Relaxed structures: YSi3

In YSi3, one Y atom in 8 (17-fold site) was replaced by Ti, Tb or W. All runs used one cell of 32 atoms, in which the atoms and the lattice relaxed.

YSi3 (I4/mmm), relaxed in SOGGA (VASP):
{"group": "I4/mmm", "cell": {"a": 7.101, "c": 10.708}, "sites": [["Si", "8i", 0, 0.3263, 0], ["Si", "16m", 0.1856, 0.1856, 0.3869], ["Y", "4d", 0, 0.5, 0.25], ["Y", "4e", 0, 0, 0.1705]]}

YSi3 (I4/mmm), relaxed in r2SCAN+SOC (our DFT code):
{"group": "I4/mmm", "cell": {"a": 7.212, "c": 10.858}, "sites": [["Si", "8i", 0, 0.3287, 0], ["Si", "16m", 0.1864, 0.1864, 0.3898], ["Y", "4d", 0, 0.5, 0.25], ["Y", "4e", 0, 0, 0.1716]]}

Ti substituting for Y (17-fold site) in YSi3 (I4/mmm), 1 in 8, relaxed in r2SCAN (our DFT code):
{"group": "P4mm", "cell": {"a": 7.178, "c": 10.703}, "sites": [["Si", "4d", 0.1814, 0.1814, 0.6202], ["Si", "4d", 0.1874, 0.1874, 0.3926], ["Si", "4d", 0.3028, 0.3028, 0.8809], ["Si", "4d", 0.3161, 0.3161, 0.1067], ["Si", "4e", 0, 0.3189, 0.9939], ["Si", "4f", 0.1711, 0.5, 0.5009], ["Ti", "1a", 0, 0, 0.8481], ["Y", "1a", 0, 0, 0.1717], ["Y", "1b", 0.5, 0.5, 0.3303], ["Y", "1b", 0.5, 0.5, 0.6754], ["Y", "2c", 0, 0.5, 0.2477], ["Y", "2c", 0, 0.5, 0.7491]]}

Ti substituting for Y (17-fold site) in YSi3 (I4/mmm), 1 in 8, relaxed in PBEsol (our DFT code):
{"group": "P4mm", "cell": {"a": 7.131, "c": 10.523}, "sites": [["Si", "4d", 0.183, 0.183, 0.6247], ["Si", "4d", 0.186, 0.186, 0.3904], ["Si", "4d", 0.3071, 0.3071, 0.8783], ["Si", "4d", 0.315, 0.315, 0.1102], ["Si", "4e", 0, 0.3174, 0.9933], ["Si", "4f", 0.1728, 0.5, 0.5016], ["Ti", "1a", 0, 0, 0.8355], ["Y", "1a", 0, 0, 0.1699], ["Y", "1b", 0.5, 0.5, 0.3311], ["Y", "1b", 0.5, 0.5, 0.6728], ["Y", "2c", 0, 0.5, 0.2484], ["Y", "2c", 0, 0.5, 0.75]]}

Ti substituting for Y (17-fold site) in YSi3 (I4/mmm), 1 in 8, relaxed in SOGGA (VASP):
{"group": "P4mm", "cell": {"a": 7.086, "c": 10.5}, "sites": [["Si", "4d", 0.1833, 0.1833, 0.6251], ["Si", "4d", 0.1854, 0.1854, 0.39], ["Si", "4d", 0.3082, 0.3082, 0.878], ["Si", "4d", 0.315, 0.315, 0.1105], ["Si", "4e", 0, 0.3174, 0.9933], ["Si", "4f", 0.1734, 0.5, 0.5019], ["Ti", "1a", 0, 0, 0.8345], ["Y", "1a", 0, 0, 0.1695], ["Y", "1b", 0.5, 0.5, 0.331], ["Y", "1b", 0.5, 0.5, 0.6722], ["Y", "2c", 0, 0.5, 0.2486], ["Y", "2c", 0, 0.5, 0.7501]]}

Ti substituting for Y (17-fold site) in YSi3 (I4/mmm), 1 in 8, relaxed in r2SCAN+SOC (our DFT code):
{"group": "P4mm", "cell": {"a": 7.175, "c": 10.713}, "sites": [["Si", "4d", 0.1813, 0.1813, 0.62], ["Si", "4d", 0.1874, 0.1874, 0.3925], ["Si", "4d", 0.3029, 0.3029, 0.881], ["Si", "4d", 0.3161, 0.3161, 0.1066], ["Si", "4e", 0, 0.3189, 0.994], ["Si", "4f", 0.1712, 0.5, 0.5008], ["Ti", "1a", 0, 0, 0.8494], ["Y", "1a", 0, 0, 0.1718], ["Y", "1b", 0.5, 0.5, 0.3303], ["Y", "1b", 0.5, 0.5, 0.6752], ["Y", "2c", 0, 0.5, 0.2477], ["Y", "2c", 0, 0.5, 0.7489]]}

Ti substituting for Y (17-fold site) in YSi3 (I4/mmm), 1 in 8, relaxed in HSE06 (our DFT code):
{"group": "P4mm", "cell": {"a": 7.174, "c": 10.605}, "sites": [["Si", "4d", 0.183, 0.183, 0.6227], ["Si", "4d", 0.1856, 0.1856, 0.3928], ["Si", "4d", 0.3037, 0.3037, 0.8796], ["Si", "4d", 0.3167, 0.3167, 0.1077], ["Si", "4e", 0, 0.3196, 0.9929], ["Si", "4f", 0.1709, 0.5, 0.5017], ["Ti", "1a", 0, 0, 0.8376], ["Y", "1a", 0, 0, 0.1697], ["Y", "1b", 0.5, 0.5, 0.332], ["Y", "1b", 0.5, 0.5, 0.6753], ["Y", "2c", 0, 0.5, 0.2482], ["Y", "2c", 0, 0.5, 0.7495]]}

Ti substituting for Y (17-fold site) in YSi3 (I4/mmm), 1 in 8, relaxed in HSEsol (our DFT code):
{"group": "P4mm", "cell": {"a": 7.125, "c": 10.518}, "sites": [["Si", "4d", 0.1836, 0.1836, 0.624], ["Si", "4d", 0.1857, 0.1857, 0.3921], ["Si", "4d", 0.3043, 0.3043, 0.8786], ["Si", "4d", 0.3159, 0.3159, 0.1086], ["Si", "4e", 0, 0.3191, 0.993], ["Si", "4f", 0.1716, 0.5, 0.502], ["Ti", "1a", 0, 0, 0.8352], ["Y", "1a", 0, 0, 0.1697], ["Y", "1b", 0.5, 0.5, 0.3318], ["Y", "1b", 0.5, 0.5, 0.6747], ["Y", "2c", 0, 0.5, 0.2485], ["Y", "2c", 0, 0.5, 0.7497]]}

W substituting for Y (17-fold site) in YSi3 (I4/mmm), 1 in 8, relaxed in r2SCAN (our DFT code):
{"group": "P4mm", "cell": {"a": 7.149, "c": 10.886}, "sites": [["Si", "4d", 0.1746, 0.1746, 0.6154], ["Si", "4d", 0.1923, 0.1923, 0.391], ["Si", "4d", 0.293, 0.293, 0.8804], ["Si", "4d", 0.3181, 0.3181, 0.1036], ["Si", "4e", 0, 0.3181, 0.9974], ["Si", "4f", 0.1722, 0.5, 0.498], ["W", "1a", 0, 0, 0.8906], ["Y", "1a", 0, 0, 0.1756], ["Y", "1b", 0.5, 0.5, 0.3276], ["Y", "1b", 0.5, 0.5, 0.6754], ["Y", "2c", 0, 0.5, 0.2468], ["Y", "2c", 0, 0.5, 0.747]]}

W substituting for Y (17-fold site) in YSi3 (I4/mmm), 1 in 8, relaxed in PBEsol (our DFT code):
{"group": "P4mm", "cell": {"a": 7.093, "c": 10.661}, "sites": [["Si", "4d", 0.1757, 0.1757, 0.623], ["Si", "4d", 0.1891, 0.1891, 0.3892], ["Si", "4d", 0.3027, 0.3027, 0.8772], ["Si", "4d", 0.3163, 0.3163, 0.1072], ["Si", "4e", 0, 0.3158, 0.9948], ["Si", "4f", 0.1736, 0.5, 0.4988], ["W", "1a", 0, 0, 0.8775], ["Y", "1a", 0, 0, 0.1729], ["Y", "1b", 0.5, 0.5, 0.3278], ["Y", "1b", 0.5, 0.5, 0.6725], ["Y", "2c", 0, 0.5, 0.2465], ["Y", "2c", 0, 0.5, 0.7479]]}

W substituting for Y (17-fold site) in YSi3 (I4/mmm), 1 in 8, relaxed in SOGGA (VASP):
{"group": "P4mm", "cell": {"a": 7.054, "c": 10.607}, "sites": [["Si", "4d", 0.1766, 0.1766, 0.6246], ["Si", "4d", 0.1879, 0.1879, 0.389], ["Si", "4d", 0.3048, 0.3048, 0.8765], ["Si", "4d", 0.3159, 0.3159, 0.1078], ["Si", "4e", 0, 0.3156, 0.9942], ["Si", "4f", 0.1741, 0.5, 0.4994], ["W", "1a", 0, 0, 0.8724], ["Y", "1a", 0, 0, 0.1719], ["Y", "1b", 0.5, 0.5, 0.3278], ["Y", "1b", 0.5, 0.5, 0.6719], ["Y", "2c", 0, 0.5, 0.2467], ["Y", "2c", 0, 0.5, 0.7483]]}

W substituting for Y (17-fold site) in YSi3 (I4/mmm), 1 in 8, relaxed in r2SCAN+SOC (our DFT code):
{"group": "P4mm", "cell": {"a": 7.148, "c": 10.884}, "sites": [["Si", "4d", 0.1746, 0.1746, 0.6155], ["Si", "4d", 0.1923, 0.1923, 0.391], ["Si", "4d", 0.2935, 0.2935, 0.8804], ["Si", "4d", 0.318, 0.318, 0.1036], ["Si", "4e", 0, 0.3181, 0.9973], ["Si", "4f", 0.1722, 0.5, 0.498], ["W", "1a", 0, 0, 0.8902], ["Y", "1a", 0, 0, 0.1757], ["Y", "1b", 0.5, 0.5, 0.3276], ["Y", "1b", 0.5, 0.5, 0.6753], ["Y", "2c", 0, 0.5, 0.2467], ["Y", "2c", 0, 0.5, 0.747]]}

W substituting for Y (17-fold site) in YSi3 (I4/mmm), 1 in 8, relaxed in HSE06 (our DFT code):
{"group": "P4mm", "cell": {"a": 7.124, "c": 10.839}, "sites": [["Si", "4d", 0.1745, 0.1745, 0.6172], ["Si", "4d", 0.191, 0.191, 0.3909], ["Si", "4d", 0.2967, 0.2967, 0.8803], ["Si", "4d", 0.3181, 0.3181, 0.1044], ["Si", "4e", 0, 0.3182, 0.9967], ["Si", "4f", 0.1721, 0.5, 0.4977], ["W", "1a", 0, 0, 0.8888], ["Y", "1a", 0, 0, 0.1744], ["Y", "1b", 0.5, 0.5, 0.3274], ["Y", "1b", 0.5, 0.5, 0.6735], ["Y", "2c", 0, 0.5, 0.2466], ["Y", "2c", 0, 0.5, 0.7472]]}

W substituting for Y (17-fold site) in YSi3 (I4/mmm), 1 in 8, relaxed in HSEsol (our DFT code):
{"group": "P4mm", "cell": {"a": 7.076, "c": 10.731}, "sites": [["Si", "4d", 0.1749, 0.1749, 0.6194], ["Si", "4d", 0.1902, 0.1902, 0.3904], ["Si", "4d", 0.2985, 0.2985, 0.879], ["Si", "4d", 0.3176, 0.3176, 0.1052], ["Si", "4e", 0, 0.3176, 0.996], ["Si", "4f", 0.1728, 0.5, 0.498], ["W", "1a", 0, 0, 0.8851], ["Y", "1a", 0, 0, 0.1737], ["Y", "1b", 0.5, 0.5, 0.3273], ["Y", "1b", 0.5, 0.5, 0.6733], ["Y", "2c", 0, 0.5, 0.2467], ["Y", "2c", 0, 0.5, 0.7474]]}
